Relaxed structures from a DFT study of interstitial N in HfO2 (P42/nmc)

They can include metastable forms and reference structures, such as a clean host or a free molecule. Learned potentials proposed many of the starting structures, and made any amorphous part.

A periodic cell (Hf20NO40, net moment 1 μB), relaxed in HSE06:
61
Lattice="3.5764 7.1528 -5.2019 3.5764 7.1528 5.2019 7.1528 -3.5764 -5.2019" pbc="T T T"
O 9.828 2.552 -7.956
O 8.261 4.516 -7.63
Hf 6.473 4.486 -6.619
Hf 9.937 4.322 -6.352
O 10.068 6.238 -5.659
O 6.385 2.764 -5.484
O 9.863 2.502 -5.393
O 6.33 6.11 -5.396
O 13.532 9.888 -5.361
O 7.423 -2.107 -4.982
O 7.99 0.808 -5.022
O 8.221 4.451 -4.997
O 8.117 7.899 -5.012
O 11.692 8.116 -4.969
O 4.327 4.319 -4.83
N 4.915 7.927 -4.56
Hf 11.598 6.28 -4.032
Hf 8.149 9.697 -4.02
Hf 8.048 2.662 -3.93
Hf 7.945 6.178 -3.851
Hf 11.679 9.85 -3.93
Hf 4.413 5.989 -3.806
Hf 8.283 -0.759 -3.69
Hf 4.429 2.609 -3.749
O 6.321 -0.565 -3.116
O 9.829 5.933 -3.086
O 6.275 2.53 -2.917
O 9.88 9.909 -2.862
O 2.598 2.636 -2.816
O 9.805 2.727 -2.83
O 6.187 6.238 -2.768
O 6.523 9.954 -2.751
O 8.088 7.996 -2.463
O 7.89 4.389 -2.429
O 11.503 7.941 -2.408
O 4.461 0.944 -2.346
O 8.191 0.908 -2.35
O 4.45 4.364 -2.226
O 4.482 8.227 -2.233
O 8.157 11.877 -2.124
Hf 9.733 4.466 -1.453
Hf 6.315 0.854 -1.423
Hf 2.777 0.789 -1.27
Hf 2.52 4.363 -1.334
Hf 6.32 8.055 -1.293
Hf 9.791 8.15 -1.277
Hf 6.225 4.496 -1.165
Hf 6.366 11.641 -1.207
O 9.289 6.328 -0.646
O 6.244 2.606 -0.295
O 6.099 9.801 -0.262
O 2.837 2.682 -0.215
O 6.332 6.311 -0.226
O 7.992 4.401 0.204
O 8.017 8.191 0.206
O 4.432 7.942 0.365
O 4.718 4.454 0.452
Hf 8.142 6.269 1.155
Hf 4.532 6.217 1.482
O 6.419 6.263 2.363
O 4.528 7.843 3.074

A periodic cell (Hf20NO40, charge -1), relaxed in HSE06:
61
Lattice="3.5764 7.1528 -5.2019 3.5764 7.1528 5.2019 7.1528 -3.5764 -5.2019" pbc="T T T"
O 9.791 2.576 -7.94
O 8.219 4.506 -7.58
Hf 6.426 4.467 -6.612
Hf 9.905 4.292 -6.339
O 10.062 6.212 -5.66
O 6.36 2.762 -5.458
O 6.528 6.089 -5.46
O 9.926 2.46 -5.372
O 13.435 9.908 -5.37
O 7.404 -2.11 -5.027
O 7.982 0.787 -5.004
O 8.19 7.913 -5.006
O 8.288 4.376 -4.924
O 11.688 8.09 -4.941
O 4.35 4.434 -4.792
N 5.029 7.856 -4.769
Hf 11.603 6.253 -4.013
Hf 8.136 9.682 -4.019
Hf 8.054 2.603 -3.891
Hf 7.96 6.164 -3.87
Hf 11.643 9.859 -3.945
Hf 4.45 2.68 -3.756
Hf 4.394 6.165 -3.769
Hf 8.258 -0.871 -3.72
O 6.313 -0.595 -3.099
O 9.832 5.976 -3.069
O 6.285 2.559 -2.894
O 2.614 2.672 -2.838
O 9.809 2.714 -2.811
O 6.204 6.213 -2.792
O 6.497 9.894 -2.76
O 9.857 9.884 -2.845
O 8.081 7.982 -2.454
O 4.476 0.956 -2.367
O 7.913 4.4 -2.389
O 11.493 7.936 -2.388
O 8.184 0.876 -2.348
O 4.457 8.143 -2.259
O 4.446 4.369 -2.184
O 8.126 11.871 -2.123
Hf 6.289 0.837 -1.414
Hf 9.757 4.497 -1.446
Hf 2.715 0.769 -1.29
Hf 2.522 4.352 -1.346
Hf 6.317 8.075 -1.303
Hf 9.782 8.146 -1.272
Hf 6.239 4.502 -1.164
Hf 6.336 11.67 -1.188
O 9.253 6.343 -0.626
O 6.296 2.605 -0.291
O 6.123 9.822 -0.265
O 2.877 2.704 -0.229
O 6.315 6.334 -0.247
O 8.004 8.222 0.215
O 7.944 4.446 0.266
O 4.438 7.947 0.33
O 4.781 4.435 0.487
Hf 8.12 6.322 1.178
Hf 4.51 6.211 1.442
O 6.379 6.271 2.346
O 4.511 7.912 2.955

A periodic cell (Hf20NO40, charge -2, net moment 1 μB), relaxed in HSE06:
61
Lattice="3.5764 7.1528 -5.2019 3.5764 7.1528 5.2019 7.1528 -3.5764 -5.2019" pbc="T T T"
O 9.797 2.556 -7.937
O 8.309 4.63 -7.676
Hf 6.561 4.439 -6.616
Hf 9.898 4.198 -6.332
O 10.093 6.171 -5.729
O 6.477 6.069 -5.429
O 13.437 9.949 -5.365
O 10.041 2.398 -5.304
O 6.132 2.838 -5.337
O 7.42 -2.052 -5.071
O 7.943 0.811 -5.015
O 8.25 4.372 -4.975
O 8.187 7.883 -5.01
O 11.691 8.101 -4.955
N 5.026 7.892 -4.791
O 4.169 4.442 -4.689
Hf 11.605 6.24 -4.047
Hf 8.133 9.653 -4.017
Hf 11.646 9.859 -3.951
Hf 8.067 2.605 -3.898
Hf 7.932 6.163 -3.855
Hf 4.398 6.201 -3.785
Hf 8.277 -0.859 -3.719
Hf 4.494 2.68 -3.729
O 6.331 -0.493 -3.173
O 9.812 5.85 -3.169
O 2.6 2.641 -2.844
O 6.324 2.572 -2.844
O 9.801 2.712 -2.798
O 6.181 6.228 -2.781
O 6.521 9.907 -2.761
O 9.863 9.899 -2.818
O 11.412 7.803 -2.451
O 8.097 7.982 -2.456
O 8.212 0.877 -2.361
O 7.892 4.415 -2.412
O 4.498 1.001 -2.327
O 4.431 8.137 -2.29
O 4.431 4.342 -2.122
O 8.18 11.909 -2.028
Hf 9.743 4.53 -1.463
Hf 6.322 0.813 -1.42
Hf 2.431 4.377 -1.38
Hf 2.718 0.774 -1.31
Hf 6.307 8.054 -1.283
Hf 6.22 4.462 -1.152
Hf 9.803 8.252 -1.235
Hf 6.37 11.685 -1.171
O 9.255 6.388 -0.685
O 6.308 2.575 -0.26
O 6.332 6.299 -0.256
O 6.059 9.817 -0.316
O 2.877 2.75 -0.213
O 7.975 4.432 0.222
O 7.932 8.215 0.239
O 4.477 7.909 0.31
O 4.888 4.407 0.582
Hf 8.139 6.297 1.148
Hf 4.526 6.191 1.475
O 6.422 6.302 2.355
O 4.508 7.881 2.959

A periodic cell (Hf20NO40, charge -3), relaxed in HSE06:
61
Lattice="3.5764 7.1528 -5.2019 3.5764 7.1528 5.2019 7.1528 -3.5764 -5.2019" pbc="T T T"
O 9.972 2.542 -8.01
O 8.213 4.28 -7.601
Hf 6.425 4.474 -6.653
Hf 9.844 4.28 -6.373
O 10.268 6.197 -5.841
O 9.653 2.492 -5.424
O 6.428 2.844 -5.42
O 6.126 6.116 -5.424
O 13.327 9.961 -5.445
O 8.347 7.759 -5.141
O 7.917 0.735 -5.015
O 8.165 4.601 -5.015
O 11.799 8.015 -4.894
O 4.185 4.499 -4.646
Hf 11.55 6.103 -4.125
Hf 4.473 6.541 -4.026
Hf 8.028 9.521 -4.021
Hf 8.041 2.666 -3.887
N 6.251 8.032 -3.911
Hf 11.614 9.818 -3.933
Hf 8.338 -0.92 -3.8
Hf 7.741 6.253 -3.794
Hf 4.333 2.737 -3.694
O 6.297 -0.628 -3.175
O 9.784 5.965 -3.178
O 6.24 2.492 -2.92
O 2.456 2.811 -2.877
O 9.844 2.854 -2.931
O 9.679 9.944 -2.803
O 5.977 5.938 -2.675
O 6.52 10.128 -2.679
O 8.183 0.961 -2.377
O 7.9 4.383 -2.379
O 8.163 7.904 -2.391
O 4.334 8.158 -2.401
O 11.439 8.212 -2.396
O 4.299 0.982 -2.33
O 4.419 4.019 -1.98
O 8.084 12.049 -1.982
Hf 6.246 8.028 -1.604
Hf 6.238 0.831 -1.518
Hf 2.499 4.436 -1.452
Hf 9.846 4.504 -1.523
Hf 9.807 8.207 -1.167
Hf 6.206 4.468 -1.1
Hf 6.301 11.591 -1.098
Hf 2.675 0.875 -1.017
O 9.393 6.287 -0.637
O 6.352 6.408 -0.283
O 6.157 9.651 -0.286
O 6.331 2.523 -0.237
O 2.803 2.791 -0.226
O 0.585 1.148 0.052
O 4.331 7.809 0.244
O 7.859 4.468 0.308
O 8.182 8.251 0.26
O 4.746 4.41 0.558
Hf 8.111 6.375 1.078
Hf 4.601 6.174 1.504
O 6.473 6.112 2.333
O 4.632 7.942 2.857

A periodic cell (Hf20NO40, charge +5), relaxed in DD-RSH-CAM:
61
Lattice="3.5764 7.1528 -5.2019 3.5764 7.1528 5.2019 7.1528 -3.5764 -5.2019" pbc="T T T"
O 9.757 2.623 -7.812
O 8.068 4.479 -7.674
O 9.721 6.305 -7.714
Hf 6.375 4.332 -6.473
Hf 9.883 4.588 -6.359
O 6.545 6.179 -5.713
O 6.286 2.586 -5.326
O 9.904 2.804 -5.285
O 6.422 -0.928 -5.188
O 9.832 6.407 -5.225
O 13.613 10.125 -5.226
O 7.957 8.214 -5.071
O 4.385 4.416 -4.963
O 8.113 4.464 -5.001
O 12.03 8.085 -4.767
O 8.281 0.934 -4.728
Hf 7.967 6.366 -4.036
Hf 4.584 2.595 -3.919
Hf 11.693 9.955 -3.909
Hf 8.052 2.773 -3.843
Hf 11.525 6.302 -3.765
Hf 8.268 9.814 -3.757
Hf 4.312 6.063 -3.684
Hf 7.863 -0.552 -3.417
O 6.198 6.241 -2.92
O 6.313 10.042 -2.797
O 6.254 2.691 -2.734
O 9.792 2.686 -2.669
O 9.688 6.257 -2.687
O 9.982 9.707 -2.696
O 4.594 0.911 -2.534
O 4.41 8.1 -2.534
O 7.983 8.065 -2.494
O 4.369 4.393 -2.359
O 7.97 4.461 -2.438
O 8.202 11.715 -2.369
O 7.998 0.969 -2.093
O 11.627 7.748 -2.138
Hf 2.757 0.624 -1.798
Hf 9.695 4.562 -1.408
Hf 6.163 7.75 -1.365
O 6.324 9.862 -1.383
Hf 6.243 4.351 -1.35
Hf 9.745 7.96 -1.312
Hf 6.121 0.969 -1.184
Hf 6.365 11.948 -1.189
Hf 2.617 4.664 -1.148
O 2.356 2.481 -0.701
O 5.819 6.058 -0.387
O 6.327 2.705 -0.053
O 1.516 0.781 0.074
O 8.013 4.539 0.097
O 7.925 7.925 0.063
O 4.535 8.197 0.101
N 1.723 1.962 0.205
O 4.121 4.254 0.311
Hf 4.409 6.182 1.248
Hf 8.193 6.206 1.293
O 6.287 9.51 1.894
O 6.308 6.345 2.032
O 4.377 8.019 2.788

A periodic cell (Hf20NO40, charge +4, net moment 1 μB), relaxed in DD-RSH-CAM:
61
Lattice="3.5764 7.1528 -5.2019 3.5764 7.1528 5.2019 7.1528 -3.5764 -5.2019" pbc="T T T"
O 9.907 2.703 -7.909
O 8.04 4.453 -7.578
Hf 6.266 4.421 -6.473
Hf 9.829 4.581 -6.43
O 6.17 6.268 -5.514
O 6.263 2.654 -5.401
O 9.786 2.769 -5.351
O 9.906 6.341 -5.342
O 13.695 10.058 -5.329
O 4.458 4.432 -4.959
O 8.004 4.552 -4.976
O 8.113 8.087 -5.006
O 8.076 0.902 -4.883
O 11.911 8.132 -4.837
Hf 4.46 2.567 -3.995
Hf 7.974 2.767 -3.926
Hf 4.505 6.108 -3.863
Hf 11.563 6.307 -3.888
Hf 8.024 6.353 -3.911
Hf 8.39 9.848 -3.831
Hf 11.761 9.893 -3.821
O 6.224 9.691 -3.652
Hf 7.653 -0.69 -3.636
O 6.239 6.381 -2.855
O 6.234 2.61 -2.793
O 9.763 6.281 -2.751
O 5.998 -0.854 -2.664
O 9.719 2.614 -2.745
O 10.021 9.76 -2.734
O 4.45 0.892 -2.472
O 4.443 4.476 -2.406
O 7.942 4.478 -2.419
O 8.039 8.186 -2.404
O 8.018 11.456 -2.384
O 11.685 7.911 -2.276
O 4.426 8.315 -2.324
O 8.032 0.711 -2.208
Hf 2.644 0.663 -1.697
Hf 9.675 4.51 -1.395
Hf 6.122 0.936 -1.283
Hf 6.193 4.408 -1.31
Hf 2.688 4.673 -1.266
Hf 6.221 7.954 -1.27
Hf 9.845 8.005 -1.283
Hf 6.292 11.769 -1.155
O 2.65 2.545 -0.654
O 6.373 9.831 -0.587
O 6.223 6.166 -0.258
O 6.289 2.692 -0.148
O 9.88 6.181 -0.101
O 4.344 4.413 0.209
O 8.057 4.412 0.17
O 8.047 7.942 0.158
O 4.492 8.033 0.249
O 1.335 1.19 0.382
N 2.411 1.914 0.441
Hf 7.944 6.166 1.207
Hf 4.309 6.236 1.275
O 6.232 9.58 2.078
O 6.17 6.175 2.272
O 4.335 7.96 2.828

A periodic cell (Hf20NO40, charge +3), relaxed in DD-RSH-CAM:
61
Lattice="3.5764 7.1528 -5.2019 3.5764 7.1528 5.2019 7.1528 -3.5764 -5.2019" pbc="T T T"
O 9.924 2.697 -7.928
O 8.056 4.432 -7.554
Hf 6.261 4.452 -6.483
Hf 9.847 4.563 -6.456
O 6.175 6.261 -5.486
O 6.235 2.68 -5.416
O 9.824 2.772 -5.365
O 9.929 6.302 -5.371
O 13.606 9.994 -5.333
O 4.444 4.439 -4.953
O 8.004 4.561 -4.963
O 8.215 8.079 -5
O 8.044 0.981 -4.901
O 11.769 8.14 -4.909
Hf 4.517 2.596 -3.947
Hf 8.031 2.799 -3.928
Hf 4.511 6.135 -3.883
Hf 11.606 6.304 -3.924
Hf 8.058 6.354 -3.886
Hf 8.326 9.833 -3.871
Hf 11.754 9.889 -3.812
Hf 7.709 -0.672 -3.726
O 6.198 9.44 -3.747
O 9.742 2.633 -2.757
O 6.313 2.659 -2.797
O 6.252 6.342 -2.836
O 9.837 6.288 -2.784
O 9.975 9.796 -2.768
O 6.051 -0.857 -2.717
O 4.534 0.958 -2.419
O 4.463 4.453 -2.381
O 8.022 4.534 -2.387
O 8.052 8.144 -2.378
O 8.004 11.477 -2.383
O 8.091 0.702 -2.26
O 11.687 8.014 -2.328
O 4.447 8.304 -2.245
Hf 2.739 0.737 -1.606
Hf 9.766 4.532 -1.351
Hf 6.248 4.435 -1.348
Hf 2.695 4.635 -1.255
Hf 9.864 8.055 -1.313
Hf 6.242 0.937 -1.24
Hf 6.22 7.956 -1.248
Hf 6.29 11.768 -1.18
O 2.178 2.547 -0.688
O 6.303 9.847 -0.582
O 6.273 2.747 -0.172
O 6.177 6.144 -0.226
O 9.852 6.271 -0.153
O 4.24 4.367 0.234
O 8.095 4.444 0.201
O 7.989 7.976 0.201
N 2.279 1.626 0.325
O 4.533 8.03 0.306
O 1.031 1.071 0.478
Hf 7.973 6.191 1.223
Hf 4.361 6.243 1.313
O 6.267 9.636 2.089
O 6.23 6.196 2.32
O 4.398 7.9 2.871

A periodic cell (Hf20NO40, charge +2, net moment 1 μB), relaxed in DD-RSH-CAM:
61
Lattice="3.5764 7.1528 -5.2019 3.5764 7.1528 5.2019 7.1528 -3.5764 -5.2019" pbc="T T T"
O 9.529 2.659 -7.916
O 7.96 4.59 -7.607
Hf 6.261 4.292 -6.488
Hf 9.759 4.425 -6.53
O 6.244 6.368 -5.681
O 6.238 2.57 -5.466
O 9.93 2.731 -5.381
O 9.857 6.136 -5.386
O 13.246 9.732 -5.346
O 8.213 8.008 -5.06
O 8.02 4.422 -5.032
O 4.521 4.517 -5.037
O 7.569 -2.711 -4.802
O 8.281 0.904 -4.739
O 11.327 8.043 -4.717
N 6.132 6.862 -4.443
Hf 4.577 2.715 -3.974
Hf 7.962 9.728 -3.955
Hf 11.459 9.93 -3.99
Hf 8.057 -0.958 -3.929
Hf 8.339 6.183 -3.924
Hf 8.151 2.705 -3.793
Hf 4.032 6.202 -3.8
Hf 11.732 6.287 -3.763
O 6.234 5.886 -3.565
O 6.292 2.916 -2.931
O 2.844 2.707 -2.836
O 9.955 2.814 -2.771
O 9.896 6.22 -2.759
O 6.238 9.836 -2.769
O 9.758 9.772 -2.812
O 6.362 -0.928 -2.742
O 4.708 0.962 -2.49
O 7.915 7.856 -2.455
O 8.07 4.582 -2.368
O 8.14 11.7 -2.412
O 4.399 4.641 -2.331
O 4.47 7.801 -2.313
O 8.092 1.106 -2.194
O 11.609 7.827 -2.117
Hf 2.889 1.023 -1.59
Hf 6.245 4.414 -1.361
Hf 9.706 7.988 -1.396
Hf 6.387 11.676 -1.376
Hf 6.362 0.809 -1.174
Hf 9.877 4.504 -1.249
Hf 6.172 8.172 -1.159
Hf 2.643 4.467 -1.143
O 6.093 6.238 -0.507
O 6.261 2.726 -0.276
O 2.653 2.533 -0.189
O 9.815 6.392 -0.162
O 6.185 10.004 -0.195
O 8.018 4.555 0.209
O 7.906 8.089 0.168
O 4.392 4.379 0.267
O 4.614 8.105 0.35
Hf 4.539 6.229 1.2
Hf 8.177 6.316 1.312
O 6.325 6.531 2.167
O 4.546 8.239 3.007

A periodic cell (Hf20NO40, charge +1), relaxed in DD-RSH-CAM:
61
Lattice="3.5764 7.1528 -5.2019 3.5764 7.1528 5.2019 7.1528 -3.5764 -5.2019" pbc="T T T"
O 9.594 2.682 -7.941
O 7.978 4.596 -7.596
Hf 6.268 4.331 -6.473
Hf 9.778 4.425 -6.531
O 6.29 6.36 -5.626
O 6.196 2.587 -5.485
O 9.936 2.717 -5.401
O 9.826 6.157 -5.41
O 13.279 9.757 -5.373
O 4.51 4.512 -5.053
O 8.028 4.395 -5.029
O 8.255 8.07 -5.049
O 7.595 -2.681 -4.822
O 8.26 0.911 -4.762
O 11.35 8.055 -4.739
N 6.186 6.845 -4.253
Hf 4.541 2.732 -3.953
Hf 8.221 6.231 -3.982
Hf 11.513 9.941 -3.991
Hf 8.067 -0.942 -3.929
Hf 7.979 9.755 -3.928
Hf 8.16 2.708 -3.779
Hf 4.157 6.223 -3.838
Hf 11.668 6.286 -3.768
O 6.234 5.715 -3.444
O 2.79 2.664 -2.857
O 6.28 2.846 -2.935
O 6.369 -0.907 -2.759
O 9.982 2.771 -2.796
O 9.823 6.259 -2.783
O 9.794 9.774 -2.838
O 6.237 9.859 -2.78
O 4.663 0.94 -2.456
O 7.905 7.917 -2.418
O 8.148 11.659 -2.424
O 4.368 4.538 -2.348
O 8.095 4.47 -2.349
O 4.488 7.834 -2.304
O 8.105 1.099 -2.2
O 11.605 7.844 -2.145
Hf 2.842 0.993 -1.559
Hf 6.248 4.42 -1.405
Hf 9.707 8.006 -1.406
Hf 6.392 11.684 -1.377
Hf 6.355 0.844 -1.186
Hf 2.642 4.459 -1.17
Hf 9.863 4.524 -1.243
Hf 6.179 8.189 -1.158
O 6.077 6.235 -0.522
O 6.312 2.757 -0.294
O 2.644 2.536 -0.196
O 9.804 6.41 -0.173
O 6.172 10.007 -0.203
O 8.045 4.58 0.226
O 7.879 8.086 0.207
O 4.388 4.376 0.251
O 4.585 8.101 0.343
Hf 4.536 6.214 1.181
Hf 8.18 6.328 1.331
O 6.302 6.497 2.185
O 4.508 8.248 2.996

A periodic cell (Hf20NO40, net moment 1 μB), relaxed in DD-RSH-CAM:
61
Lattice="3.5764 7.1528 -5.2019 3.5764 7.1528 5.2019 7.1528 -3.5764 -5.2019" pbc="T T T"
O 9.841 2.552 -7.97
O 8.255 4.503 -7.619
Hf 6.465 4.483 -6.615
Hf 9.935 4.336 -6.353
O 10.064 6.247 -5.652
O 6.394 2.753 -5.493
O 9.852 2.515 -5.408
O 6.34 6.114 -5.403
O 13.524 9.879 -5.373
O 7.412 -2.121 -4.964
O 8.002 0.809 -5.015
O 8.217 4.454 -4.986
O 8.11 7.904 -5.001
O 11.69 8.112 -4.962
O 4.332 4.312 -4.836
N 4.893 7.93 -4.565
Hf 11.601 6.279 -4.03
Hf 8.149 9.708 -4.019
Hf 8.056 2.664 -3.935
Hf 11.682 9.845 -3.918
Hf 4.42 5.983 -3.816
Hf 7.956 6.177 -3.846
Hf 8.266 -0.758 -3.689
Hf 4.429 2.605 -3.749
O 6.308 -0.571 -3.102
O 9.838 5.947 -3.074
O 6.281 2.529 -2.926
O 9.879 9.905 -2.872
O 2.597 2.637 -2.824
O 9.812 2.733 -2.835
O 6.192 6.236 -2.779
O 6.513 9.952 -2.764
O 8.085 8.001 -2.456
O 7.902 4.39 -2.418
O 11.514 7.951 -2.396
O 8.186 0.905 -2.346
O 4.465 0.95 -2.339
O 4.458 4.369 -2.235
O 4.484 8.228 -2.219
O 8.152 11.871 -2.133
Hf 6.317 0.861 -1.422
Hf 9.738 4.466 -1.447
Hf 2.784 0.79 -1.267
Hf 2.537 4.369 -1.334
Hf 6.319 8.056 -1.299
Hf 9.791 8.138 -1.284
Hf 6.229 4.495 -1.172
Hf 6.36 11.637 -1.211
O 9.294 6.321 -0.634
O 6.234 2.61 -0.303
O 6.098 9.801 -0.269
O 2.839 2.678 -0.224
O 6.334 6.309 -0.233
O 7.983 4.401 0.213
O 8.019 8.182 0.213
O 4.708 4.46 0.442
O 4.427 7.945 0.372
Hf 8.136 6.269 1.153
Hf 4.535 6.22 1.479
O 6.418 6.262 2.361
O 4.528 7.84 3.079

A periodic cell (Hf20NO40, charge -1), relaxed in DD-RSH-CAM:
61
Lattice="3.5764 7.1528 -5.2019 3.5764 7.1528 5.2019 7.1528 -3.5764 -5.2019" pbc="T T T"
O 9.794 2.576 -7.946
O 8.214 4.499 -7.573
Hf 6.422 4.466 -6.613
Hf 9.903 4.298 -6.337
O 10.062 6.216 -5.659
O 6.364 2.759 -5.466
O 6.534 6.09 -5.467
O 9.924 2.467 -5.379
O 13.429 9.904 -5.375
O 7.404 -2.115 -5.025
O 7.99 0.791 -4.998
O 8.188 7.917 -5.001
O 8.287 4.378 -4.919
O 11.688 8.089 -4.936
O 4.344 4.432 -4.788
N 5.025 7.854 -4.77
Hf 11.604 6.254 -4.014
Hf 8.133 9.687 -4.018
Hf 8.056 2.607 -3.891
Hf 7.962 6.166 -3.871
Hf 11.644 9.857 -3.944
Hf 4.452 2.677 -3.756
Hf 4.396 6.161 -3.769
Hf 8.249 -0.872 -3.721
O 6.308 -0.596 -3.097
O 9.833 5.978 -3.069
O 6.286 2.557 -2.899
O 9.857 9.882 -2.85
O 2.616 2.677 -2.843
O 9.809 2.714 -2.814
O 6.206 6.21 -2.798
O 6.488 9.891 -2.769
O 4.476 0.958 -2.365
O 7.918 4.403 -2.383
O 11.498 7.937 -2.379
O 8.081 7.987 -2.447
O 8.18 0.875 -2.345
O 4.457 8.14 -2.253
O 4.451 4.368 -2.184
O 8.123 11.87 -2.122
Hf 6.287 0.839 -1.415
Hf 9.762 4.497 -1.445
Hf 2.717 0.771 -1.292
Hf 2.53 4.356 -1.345
Hf 6.317 8.075 -1.303
Hf 9.785 8.142 -1.272
Hf 6.243 4.502 -1.163
Hf 6.332 11.667 -1.189
O 9.259 6.342 -0.622
O 6.293 2.606 -0.292
O 6.318 6.334 -0.252
O 6.122 9.82 -0.269
O 2.878 2.706 -0.235
O 8.005 8.219 0.218
O 7.943 4.444 0.27
O 4.435 7.949 0.333
O 4.782 4.438 0.487
Hf 8.118 6.319 1.174
Hf 4.509 6.212 1.443
O 6.378 6.27 2.344
O 4.513 7.912 2.955

A periodic cell (Hf20NO40, charge -2, net moment 1 μB), relaxed in DD-RSH-CAM:
61
Lattice="3.5764 7.1528 -5.2019 3.5764 7.1528 5.2019 7.1528 -3.5764 -5.2019" pbc="T T T"
O 9.801 2.559 -7.942
O 8.297 4.627 -7.669
Hf 6.551 4.437 -6.614
Hf 9.895 4.209 -6.333
O 10.091 6.176 -5.725
O 6.487 6.072 -5.437
O 13.431 9.942 -5.369
O 10.041 2.41 -5.31
O 6.131 2.828 -5.343
O 7.42 -2.058 -5.068
O 7.952 0.813 -5.01
O 8.247 4.373 -4.97
O 8.184 7.889 -5.002
O 11.691 8.1 -4.95
N 5.023 7.889 -4.793
O 4.169 4.44 -4.69
Hf 11.607 6.242 -4.045
Hf 8.13 9.66 -4.015
Hf 8.069 2.608 -3.897
Hf 7.935 6.165 -3.857
Hf 11.646 9.857 -3.949
Hf 4.399 6.197 -3.785
Hf 8.268 -0.861 -3.719
Hf 4.496 2.677 -3.732
O 6.326 -0.497 -3.169
O 9.814 5.854 -3.166
O 2.605 2.645 -2.849
O 6.326 2.57 -2.849
O 9.801 2.713 -2.801
O 6.184 6.226 -2.788
O 6.511 9.903 -2.77
O 9.863 9.894 -2.823
O 8.207 0.875 -2.358
O 7.897 4.418 -2.406
O 11.423 7.801 -2.442
O 8.096 7.987 -2.449
O 4.498 1.004 -2.325
O 4.432 8.132 -2.284
O 4.437 4.341 -2.126
O 8.174 11.907 -2.032
Hf 9.748 4.528 -1.462
Hf 6.32 0.817 -1.42
Hf 2.443 4.381 -1.377
Hf 2.719 0.776 -1.313
Hf 6.307 8.053 -1.282
Hf 6.224 4.462 -1.151
Hf 9.807 8.243 -1.238
Hf 6.365 11.681 -1.17
O 9.26 6.384 -0.679
O 6.305 2.578 -0.262
O 6.334 6.299 -0.261
O 6.06 9.815 -0.318
O 2.876 2.75 -0.218
O 7.973 4.43 0.227
O 7.933 8.209 0.243
O 4.475 7.913 0.313
O 4.886 4.41 0.578
Hf 8.135 6.293 1.148
Hf 4.524 6.194 1.473
O 6.417 6.303 2.351
O 4.509 7.881 2.957

A periodic cell (Hf20NO40, charge -3), relaxed in DD-RSH-CAM:
61
Lattice="3.5764 7.1528 -5.2019 3.5764 7.1528 5.2019 7.1528 -3.5764 -5.2019" pbc="T T T"
O 9.971 2.544 -8.016
O 8.209 4.276 -7.592
Hf 6.421 4.472 -6.653
Hf 9.843 4.284 -6.372
O 10.262 6.2 -5.836
O 9.65 2.496 -5.433
O 6.431 2.84 -5.428
O 6.133 6.117 -5.429
O 13.328 9.955 -5.449
O 8.346 7.772 -5.136
O 7.919 0.736 -5.009
O 8.163 4.599 -5.009
O 11.799 8.017 -4.892
O 4.186 4.492 -4.651
Hf 11.552 6.108 -4.127
Hf 4.478 6.53 -4.023
Hf 8.022 9.532 -4.018
Hf 8.041 2.666 -3.889
N 6.251 8.032 -3.911
Hf 11.614 9.818 -3.931
Hf 8.327 -0.926 -3.804
Hf 7.752 6.259 -3.797
Hf 4.338 2.734 -3.692
O 6.29 -0.629 -3.17
O 9.791 5.965 -3.173
O 6.242 2.491 -2.923
O 2.461 2.815 -2.883
O 9.842 2.855 -2.933
O 9.681 9.942 -2.808
O 5.99 5.938 -2.68
O 6.507 10.128 -2.685
O 8.177 0.96 -2.373
O 7.906 4.384 -2.375
O 8.162 7.911 -2.386
O 4.336 8.151 -2.395
O 11.443 8.215 -2.388
O 4.299 0.986 -2.324
O 4.422 4.025 -1.984
O 8.082 12.043 -1.986
Hf 6.247 8.028 -1.605
Hf 6.236 0.835 -1.514
Hf 2.503 4.437 -1.453
Hf 9.848 4.499 -1.519
Hf 9.808 8.203 -1.166
Hf 6.21 4.469 -1.103
Hf 6.296 11.59 -1.102
Hf 2.675 0.875 -1.016
O 9.399 6.285 -0.632
O 6.356 6.407 -0.289
O 6.152 9.652 -0.292
O 6.33 2.529 -0.241
O 2.796 2.79 -0.231
O 0.585 1.135 0.058
O 7.859 4.466 0.31
O 4.326 7.813 0.25
O 8.186 8.247 0.266
O 4.745 4.417 0.553
Hf 8.108 6.37 1.076
Hf 4.596 6.176 1.506
O 6.469 6.107 2.327
O 4.632 7.938 2.863

A periodic cell (Hf20NO40, net moment 1 μB), relaxed in HSE06:
61
Lattice="3.5764 7.1528 -5.2019 3.5764 7.1528 5.2019 7.1528 -3.5764 -5.2019" pbc="T T T"
O 9.681 2.599 -7.978
O 7.978 4.45 -7.634
Hf 6.206 4.2 -6.591
Hf 9.739 4.387 -6.556
Hf 9.939 7.913 -6.386
N 6.696 6.14 -5.841
O 6.115 2.528 -5.571
O 10.009 2.663 -5.407
O 9.905 6.111 -5.394
O 5.63 6.831 -5.422
O 13.354 9.766 -5.407
O 8.121 4.324 -5.011
O 4.589 4.521 -5.04
O 8.2 8.044 -4.988
O 8.175 0.972 -4.921
O 11.605 7.973 -4.906
O 7.498 -2.615 -4.561
Hf 4.577 2.697 -3.992
Hf 11.588 9.861 -4.034
Hf 8.005 -0.795 -3.922
Hf 8.141 6.154 -3.937
Hf 7.892 9.729 -3.868
Hf 8.257 2.697 -3.789
Hf 11.682 6.22 -3.781
Hf 4.368 6.256 -3.755
O 6.367 2.939 -3.075
O 6.314 6.054 -3.075
O 9.816 9.731 -2.974
O 9.827 6.309 -2.855
O 2.824 2.696 -2.849
O 10.047 2.728 -2.776
O 6.143 9.73 -2.796
O 6.3 -0.942 -2.737
O 4.735 1.013 -2.448
O 4.444 4.519 -2.374
O 8.207 4.476 -2.365
O 7.96 7.998 -2.387
O 8.045 11.497 -2.447
O 8.093 0.966 -2.34
O 11.641 7.892 -2.283
O 4.469 7.721 -2.121
Hf 2.914 1.029 -1.512
Hf 6.322 4.426 -1.478
Hf 9.791 7.976 -1.452
Hf 2.686 4.451 -1.27
Hf 6.315 11.636 -1.277
Hf 9.928 4.48 -1.156
Hf 6.234 8.067 -1.17
O 6.505 2.665 -0.449
O 6.22 6.153 -0.366
O 2.629 2.598 -0.179
O 9.806 6.398 -0.205
O 6.327 9.903 -0.234
O 4.497 4.293 0.194
O 8.12 4.523 0.227
O 7.886 8.012 0.262
O 4.704 8.029 0.457
Hf 4.572 6.116 1.151
Hf 8.107 6.268 1.298
O 6.27 6.441 2.234
O 4.528 8.377 3.115
